Relaxed structures: HfV2WO10

Hydrostatic pressure was applied to HfV2WO10. The atoms and the lattice relaxed at each pressure.

HfV2WO10 (P4), at 2.5 GPa, relaxed in r2SCAN (VASP):
{"group": "P4", "cell": {"a": 6.68, "c": 3.968}, "sites": [["Hf", "1a", 0, 0, 0.2376], ["O", "1a", 0, 0, 0.745], ["O", "1b", 0.5, 0.5, 0.2439], ["O", "4d", 0.0533, 0.3086, 0.2563], ["O", "4d", 0.2226, 0.5534, 0.7325], ["V", "2c", 0, 0.5, 0.5086], ["W", "1b", 0.5, 0.5, 0.8012]]}

HfV2WO10 (P4), at 2.5 GPa, relaxed in PBEsol (GPAW):
{"group": "P4", "cell": {"a": 6.688, "c": 3.979}, "sites": [["Hf", "1a", 0, 0, 0.2399], ["O", "1a", 0, 0, 0.7457], ["O", "1b", 0.5, 0.5, 0.2412], ["O", "4d", 0.0502, 0.3096, 0.2566], ["O", "4d", 0.2233, 0.5496, 0.7318], ["V", "2c", 0, 0.5, 0.5088], ["W", "1b", 0.5, 0.5, 0.8021]]}

HfV2WO10 (P4), at 2.5 GPa, relaxed in HSE06 (VASP):
{"group": "P4", "cell": {"a": 6.754, "c": 3.97}, "sites": [["Hf", "1a", 0, 0, 0.244], ["O", "1a", 0, 0, 0.7509], ["O", "1b", 0.5, 0.5, 0.2355], ["O", "4d", 0.032, 0.3083, 0.2601], ["O", "4d", 0.224, 0.5325, 0.7286], ["V", "2c", 0, 0.5, 0.5091], ["W", "1b", 0.5, 0.5, 0.7967]]}

HfV2WO10 (P4), at 5 GPa, relaxed in r2SCAN (VASP):
{"group": "P4", "cell": {"a": 6.578, "c": 3.946}, "sites": [["Hf", "1a", 0, 0, 0.2307], ["O", "1a", 0, 0, 0.7387], ["O", "1b", 0.5, 0.5, 0.2511], ["O", "4d", 0.0659, 0.3101, 0.2533], ["O", "4d", 0.2212, 0.566, 0.7359], ["V", "2c", 0, 0.5, 0.5082], ["W", "1b", 0.5, 0.5, 0.8062]]}

HfV2WO10 (P4), at 5 GPa, relaxed in PBEsol (GPAW):
{"group": "P4", "cell": {"a": 6.566, "c": 3.958}, "sites": [["Hf", "1a", 0, 0, 0.2317], ["O", "1a", 0, 0, 0.7384], ["O", "1b", 0.5, 0.5, 0.2494], ["O", "4d", 0.0662, 0.3114, 0.2535], ["O", "4d", 0.2217, 0.5652, 0.7355], ["V", "2c", 0, 0.5, 0.5081], ["W", "1b", 0.5, 0.5, 0.8084]]}

HfV2WO10 (P4), at 5 GPa, relaxed in HSE06 (VASP):
{"group": "P4", "cell": {"a": 6.635, "c": 3.946}, "sites": [["Hf", "1a", 0, 0, 0.237], ["O", "1a", 0, 0, 0.7446], ["O", "1b", 0.5, 0.5, 0.2432], ["O", "4d", 0.0528, 0.3099, 0.2572], ["O", "4d", 0.2226, 0.5532, 0.7319], ["V", "2c", 0, 0.5, 0.5086], ["W", "1b", 0.5, 0.5, 0.8019]]}

HfV2WO10 (P4), at 7.5 GPa, relaxed in r2SCAN (VASP):
{"group": "P4", "cell": {"a": 6.494, "c": 3.928}, "sites": [["Hf", "1a", 0, 0, 0.224], ["O", "1a", 0, 0, 0.7326], ["O", "1b", 0.5, 0.5, 0.2577], ["O", "4d", 0.0746, 0.3114, 0.2507], ["O", "4d", 0.2201, 0.5746, 0.739], ["V", "2c", 0, 0.5, 0.5079], ["W", "1b", 0.5, 0.5, 0.8111]]}

HfV2WO10 (P4), at 7.5 GPa, relaxed in PBEsol (GPAW):
{"group": "P4", "cell": {"a": 6.468, "c": 3.94}, "sites": [["Hf", "1a", 0, 0, 0.224], ["O", "1a", 0, 0, 0.7315], ["O", "1b", 0.5, 0.5, 0.2565], ["O", "4d", 0.0767, 0.3129, 0.2508], ["O", "4d", 0.2203, 0.5755, 0.7389], ["V", "2c", 0, 0.5, 0.5077], ["W", "1b", 0.5, 0.5, 0.8137]]}

HfV2WO10 (P4), at 7.5 GPa, relaxed in HSE06 (VASP):
{"group": "P4", "cell": {"a": 6.54, "c": 3.926}, "sites": [["Hf", "1a", 0, 0, 0.2306], ["O", "1a", 0, 0, 0.7387], ["O", "1b", 0.5, 0.5, 0.2498], ["O", "4d", 0.0647, 0.3113, 0.2545], ["O", "4d", 0.2214, 0.5652, 0.7349], ["V", "2c", 0, 0.5, 0.5083], ["W", "1b", 0.5, 0.5, 0.8065]]}

HfV2WO10 (P4), at 10 GPa, relaxed in PBEsol (GPAW) (doubtful: two programs disagree under PBEsol):
{"group": "P4", "cell": {"a": 6.388, "c": 3.925}, "sites": [["Hf", "1a", 0, 0, 0.2162], ["O", "1a", 0, 0, 0.7242], ["O", "1b", 0.5, 0.5, 0.2625], ["O", "4d", 0.084, 0.3142, 0.2487], ["O", "4d", 0.219, 0.583, 0.742], ["V", "2c", 0, 0.5, 0.5077], ["W", "1b", 0.5, 0.5, 0.8187]]}
